YAlO3 (P21/m)

YAlO3 was modelled from ScAlO3 (P21/m) by replacing Sc by Y.

r2SCAN: meta-GGA DFT (VASP), gave the structure
HSE06: hybrid DFT (VASP), at the r2SCAN geometry

Computing times, on virtual CPUs of a shared Intel Xeon server
Method | k-points | One run
r2SCAN (VASP) | 5×8×4 | 4.4 min on 1 CPU
SCAN (VASP) | 5×8×4 | 6.3 min on 1 CPU
TASK (VASP) | 5×8×4 | 19 min on 1 CPU
Hartree-Fock (VASP) | 3×5×2 | 10 min on 4 CPUs
HSE06 (VASP) | 3×5×2 | 7 min on 4 CPUs
HSE06+BSE (VASP) | 4×7×3 | 8 min on 16 CPUs
One run is the wall time to compute the 10-atom cell from scratch, at fixed geometry with those k-points, plus any analysis of its bands, orbitals and charges, which differs between methods. The time of a method with +BSE in its name includes its semilocal bands and screening, but not the run whose gap it borrows.

The thermal expansion is from quasi-harmonic theory to first order, for the perfect crystal. Against 74 measured crystals, r2SCAN's mean coefficient was typically 10% off, and one time in ten 30% or more. PBEsol's was no worse, at 9% and 21%. The phonons were computed in supercells, with k-meshes of their own. The learned potential's expansion is only a rough guide: typically 10% off PBEsol's, and at times a third or more.

The crystal is monoclinic (P21/m). Its primitive cell in POSCAR format:
YAlO3
1.0
5.3828 0 -0.067
0 3.5094 0
-2.403 0 7.1111
O Al Y
6 2 2
Direct
0.1909 0.75 0.6242
0.8091 0.25 0.3758
0.6175 0.75 0.1087
0.3825 0.25 0.8913
0.7588 0.75 0.7729
0.2412 0.25 0.2271
0.4764 0.75 0.8412
0.5236 0.25 0.1588
0.0519 0.75 0.3133
0.9481 0.25 0.6867

Band gap (eV): r2SCAN gives 4.93, HSE06 gives 5.99
Formation energy (eV/atom): r2SCAN gives −3.628
Volume per atom (Å³): r2SCAN gives 13.38
Mean linear thermal expansion coefficient at 300 K (10⁻⁶/K): r2SCAN gives 3.56

In r2SCAN the gap is indirect; the valence edge is mainly O p; the conduction edge is mainly O s and Y s. Hartree-Fock typically makes a semiconductor's gap 5.9 eV too wide. Hartree-Fock in the program VASP disagrees on the band gap, giving 13.93 eV. Excitons were added by the Bethe-Salpeter equation (HSE06+BSE, in VASP), on PBEsol bands moved rigidly to the gap of HSE06. The equation's k-mesh and limited bands can put its refractive index 5% off, or 10% near the absorption edge. HSE06's gap is often 1 to 3 eV too narrow in a wide-gap crystal, and about 1 eV in a thin film, which puts the excitons too low by as much, and an index up to 15% too high. In HSE06+BSE, the mean refractive index at 589 nm is 1.90.

A sample of this composition has been made, with a cell that fits Pnma (quoted by Hernández-Rodríguez et al., 2017).

At 0 K, r2SCAN finds no imaginary vibration at the zone centre.